Computed properties of Mg4HgO5 (Immm)

This crystal was derived from Mg4CdO5 (Immm; itself made from MgO by substitution) by replacing Cd by Hg.

LDA: plane-wave DFT (Quantum ESPRESSO), gave the structure
HSE03: hybrid DFT (VASP), at the LDA geometry
SevenNet-l3i5+D3(BJ): machine-learned potential, relaxed for itself

Computing times, on virtual CPUs of a shared server
Method | k-points | One run
LDA (Quantum ESPRESSO) | 9×9×9 | 1.9 min on 6 CPUs
TPSS (Quantum ESPRESSO) | 9×9×9 | 5.6 min on 16 CPUs
HSE03 (VASP) | 5×5×5 | not given
SevenNet-l3i5+D3(BJ) | n/a | 1.7 s on 1 CPU
One run is the wall time to compute the 10-atom cell from scratch, at fixed geometry with those k-points, plus any analysis of its bands, orbitals and charges, which differs between methods.

A machine-learned potential finds that this structure, once disturbed, distorts and gains at least 12 meV per atom. The HSE03 k-mesh misses a band edge, which was reached by a step of 0.09 eV along the LDA bands. Spin-orbit coupling is left out of the properties listed below, though the crystal holds Hg. In LDA, the valence edge lies off the points of symmetry and was only roughly located, which at times puts the hole mass 10% or more off.

The crystal is orthorhombic (Immm). Its primitive cell in POSCAR format:
Mg4HgO5
1.0
-3.0322 0 0
0 4.306 0
1.5161 -2.153 -7.7894
O Mg Hg
5 4 1
Direct
0.8802 0.3802 0.7604
0.3009 0.8009 0.6017
0.6991 0.1991 0.3983
0.1198 0.6198 0.2396
0.5 0 0
0.1077 0.1077 0.2153
0.8923 0.8923 0.7847
0.2946 0.2946 0.5892
0.7054 0.7054 0.4108
0.5 0.5 0

Property | Method and value
Band gap (eV) | LDA gives 0.85, HSE03 gives 1.94
Formation energy (eV/atom) | LDA gives −2.444, SevenNet-l3i5+D3(BJ) gives −2.212
Volume per atom (Å³) | LDA gives 10.17, SevenNet-l3i5+D3(BJ) gives 10.64
Bulk modulus (GPa) | SevenNet-l3i5+D3(BJ) gives 156
Harmonic-mean electron mass (m_e) | LDA gives 0.336
Harmonic-mean hole mass (m_e) | LDA gives 2.12

In LDA the gap is indirect; the valence edge is mainly O p; the conduction edge is mainly Hg s, O p and O s.

At 0 K, LDA in the program VASP finds it unstable, with imaginary vibration at the zone centre (down to 84i cm⁻¹).